Relaxed structures: In5Al2As6Sb

One point defect at a time was put into In5Al2As6Sb: As-on-Al antisite (next to 4 As); In-on-Al antisite (next to 4 As); H interstitial. The perfect cell has 28 atoms. Its lattice was held, and the atoms relaxed.

In5Al2As6Sb (Cm), relaxed in r2SCAN:
{"group": "Cm", "cell": {"a": 30.583, "b": 4.271, "c": 6.036, "beta": 101.2}, "sites": [["Al", "2a", 0.0078, 0.5, 0.7629], ["Al", "2a", 0.1418, 0.5, 0.8943], ["As", "2a", 0.0045, 0, 0.9779], ["As", "2a", 0.0745, 0.5, 0.5901], ["As", "2a", 0.1417, 0, 0.1166], ["As", "2a", 0.2085, 0.5, 0.7212], ["As", "2a", 0.2826, 0, 0.292], ["As", "2a", 0.3545, 0.5, 0.8615], ["In", "2a", 0.0726, 0, 0.326], ["In", "2a", 0.2097, 0, 0.464], ["In", "2a", 0.2821, 0.5, 0.0383], ["In", "2a", 0.3547, 0, 0.6093], ["In", "2a", 0.4312, 0.5, 0.1511], ["Sb", "2a", 0.4345, 0, 0.4448]]}

In5Al2As6Sb (started in Cm), relaxed in PBEsol (doubtful: it relaxed to a cell whose proportions differ from the given one's by over 8%):
28
Lattice="-1.1818 4.2605 5.8965 1.1818 4.2605 -5.8965 -15.2428 2.1302 -0.0352" pbc="T T T"
As 1.022 4.26 -5.77
In -10.09 4.26 -3.614
In -5.84 4.261 -2.753
Sb -12.714 4.261 -2.657
In -1.828 4.261 -1.929
As -8.265 4.26 -1.741
In -12.965 6.391 -0.912
As -4.177 4.26 -0.7
As -4.177 8.52 -0.7
In -8.55 2.13 -0.246
In -8.55 6.391 -0.246
As -0.16 4.26 0.127
Al -4.448 2.13 0.608
Al -4.448 6.39 0.608
As -10.97 2.13 0.792
As -10.97 6.39 0.792
Al -0.523 2.13 1.395
Al -0.523 6.39 1.395
As -6.689 2.13 1.631
As -6.689 6.391 1.631
In -11.272 4.26 2.283
As -2.76 2.131 2.418
As -2.76 6.391 2.418
In -7.022 4.261 3.144
Sb -13.896 4.261 3.24
In -3.01 4.261 3.967
As -9.447 4.26 4.156
In -14.147 6.391 4.984

A neutral As-on-Al antisite (next to 4 As) in In5Al2As6Sb (Cm), 28-atom cell, relaxed in r2SCAN:
28
Lattice="-1.186 4.2709 5.9181 1.186 4.2709 -5.9181 -15.2914 2.1355 -0.0344" pbc="T T T"
As 1.036 4.273 -5.761
In -10.126 4.261 -3.63
In -5.88 4.262 -2.772
Sb -12.747 4.265 -2.648
In -1.81 4.272 -1.915
As -8.301 4.251 -1.751
In -13.013 6.404 -0.922
As -4.184 4.126 -0.773
In -8.612 6.405 -0.301
In -8.585 2.136 -0.227
As -0.154 4.268 0.151
Al -4.468 2.137 0.631
As -4.441 6.406 0.585
As -11.006 2.135 0.812
As -11.013 6.406 0.786
Al -0.524 2.138 1.422
Al -0.478 6.404 1.403
As -6.777 6.406 1.613
As -6.709 2.136 1.65
In -11.327 4.28 2.285
As -2.77 2.136 2.437
As -2.68 6.405 2.484
In -7.072 4.28 3.147
Sb -13.951 4.276 3.27
In -2.994 4.27 4.006
As -9.498 4.29 4.165
In -14.189 6.408 5.011
As -5.372 4.42 5.142

A neutral As-on-Al antisite (next to 4 As) in In5Al2As6Sb (Cm), 28-atom cell, relaxed in PBEsol (doubtful: it relaxed to a cell whose proportions differ from the given one's by over 8%):
28
Lattice="-1.1818 4.2605 5.8965 1.1818 4.2605 -5.8965 -15.2428 2.1302 -0.0352" pbc="T T T"
As 1.034 4.269 -5.747
In -10.102 4.246 -3.623
In -5.861 4.248 -2.76
Sb -12.717 4.251 -2.647
In -1.802 4.258 -1.911
As -8.279 4.234 -1.75
In -12.96 6.384 -0.923
As -4.17 4.122 -0.758
In -8.572 6.388 -0.308
In -8.564 2.131 -0.221
As -0.145 4.252 0.141
As -4.429 6.396 0.569
Al -4.459 2.137 0.651
As -10.976 2.129 0.811
As -10.965 6.387 0.781
Al -0.521 2.133 1.418
Al -0.485 6.388 1.38
As -6.743 6.388 1.609
As -6.7 2.131 1.654
In -11.288 4.269 2.277
As -2.761 2.133 2.444
As -2.696 6.39 2.458
In -7.046 4.271 3.143
Sb -13.901 4.263 3.257
In -2.985 4.264 3.992
As -9.464 4.286 4.151
In -14.141 6.391 4.989
As -5.352 4.414 5.137

A neutral In-on-Al antisite (next to 4 As) in In5Al2As6Sb (Cm), 28-atom cell, relaxed in r2SCAN:
28
Lattice="-1.186 4.2709 5.9181 1.186 4.2709 -5.9181 -15.2914 2.1355 -0.0344" pbc="T T T"
As 1.05 4.268 -5.769
In -10.11 4.275 -3.623
In -5.898 4.273 -2.775
Sb -12.719 4.277 -2.638
In -1.79 4.274 -1.93
As -8.306 4.275 -1.733
In -13.028 6.407 -0.917
As -4.171 4.166 -0.792
In -8.662 6.407 -0.263
In -8.578 2.135 -0.242
As -0.16 4.274 0.154
Al -4.458 2.134 0.607
In -4.46 6.406 0.596
As -10.998 2.135 0.803
As -11.053 6.407 0.808
Al -0.517 2.133 1.409
Al -0.449 6.409 1.419
As -6.701 2.135 1.633
As -6.858 6.406 1.648
In -11.328 4.267 2.291
As -2.763 2.135 2.418
As -2.635 6.407 2.494
In -7.094 4.269 3.144
Sb -13.954 4.266 3.266
In -2.967 4.268 3.99
As -9.51 4.267 4.179
In -14.176 6.407 4.998
As -5.356 4.374 5.123

A neutral In-on-Al antisite (next to 4 As) in In5Al2As6Sb (Cm), 28-atom cell, relaxed in PBEsol (doubtful: it relaxed to a cell whose proportions differ from the given one's by over 8%):
28
Lattice="-1.1818 4.2605 5.8965 1.1818 4.2605 -5.8965 -15.2428 2.1302 -0.0352" pbc="T T T"
As 1.047 4.258 -5.751
In -10.074 4.263 -3.606
In -5.876 4.263 -2.766
Sb -12.675 4.264 -2.632
In -1.785 4.264 -1.925
As -8.276 4.264 -1.725
In -12.988 6.392 -0.909
As -4.156 4.16 -0.79
In -8.632 6.391 -0.264
In -8.55 2.13 -0.241
As -0.159 4.262 0.149
Al -4.446 2.129 0.602
In -4.448 6.39 0.59
As -10.962 2.13 0.801
As -11.018 6.391 0.803
Al -0.522 2.128 1.401
Al -0.452 6.392 1.41
As -6.686 2.13 1.628
As -6.838 6.391 1.642
In -11.289 4.258 2.286
As -2.759 2.13 2.416
As -2.634 6.392 2.487
In -7.067 4.258 3.13
Sb -13.906 4.258 3.249
In -2.957 4.258 3.974
As -9.476 4.257 4.163
In -14.131 6.391 4.991
As -5.336 4.359 5.104

A neutral H interstitial in In5Al2As6Sb (Cm), 28-atom cell, relaxed in r2SCAN:
29
Lattice="-1.186 4.2709 5.9181 1.186 4.2709 -5.9181 -15.2914 2.1355 -0.0344" pbc="T T T"
As 0.984 4.284 -5.787
In -10.218 4.655 -3.345
In -5.82 4.284 -2.786
Sb -12.867 4.219 -2.679
In -1.875 4.271 -1.959
As -8.23 4.238 -1.738
In -13.144 6.394 -1.012
As -4.209 4.273 -0.701
As -4.2 8.548 -0.691
In -8.436 6.393 -0.275
In -8.557 2.133 -0.196
As -0.235 4.274 0.119
As -10.966 6.11 0.49
Al -4.454 2.146 0.61
Al -4.443 6.407 0.604
As -11.007 2.214 0.781
H -11.068 7.461 1.274
Al -0.554 2.149 1.395
Al -0.575 6.412 1.353
As -6.68 2.159 1.652
As -6.654 6.41 1.656
In -11.333 4.292 2.34
As -2.778 2.143 2.423
As -2.776 6.407 2.416
Sb -13.971 4.298 3.247
In -7.041 4.289 3.172
In -3.043 4.279 3.973
As -9.479 4.295 4.178
In -14.235 6.392 5.04

A neutral H interstitial in In5Al2As6Sb (Cm), 28-atom cell, relaxed in PBEsol (doubtful: it relaxed to a cell whose proportions differ from the given one's by over 8%):
29
Lattice="-1.1818 4.2605 5.8965 1.1818 4.2605 -5.8965 -15.2428 2.1302 -0.0352" pbc="T T T"
As 0.979 4.281 -5.765
In -10.192 4.66 -3.317
In -5.798 4.269 -2.784
Sb -12.826 4.178 -2.672
In -1.866 4.254 -1.956
As -8.201 4.209 -1.732
In -13.097 6.357 -1.024
As -4.194 4.261 -0.704
As -4.184 8.53 -0.688
In -8.41 6.363 -0.283
In -8.531 2.114 -0.182
As -0.227 4.263 0.112
As -10.935 6.113 0.492
Al -4.437 2.14 0.604
Al -4.428 6.388 0.594
As -10.973 2.231 0.789
H -11.025 7.508 1.219
Al -0.574 6.398 1.338
Al -0.555 2.148 1.389
As -6.64 6.389 1.646
As -6.658 2.158 1.652
In -11.303 4.303 2.349
As -2.773 2.136 2.423
As -2.769 6.385 2.412
Sb -13.932 4.282 3.239
In -7.018 4.278 3.164
In -3.033 4.263 3.96
As -9.446 4.281 4.17
In -14.189 6.357 5.039
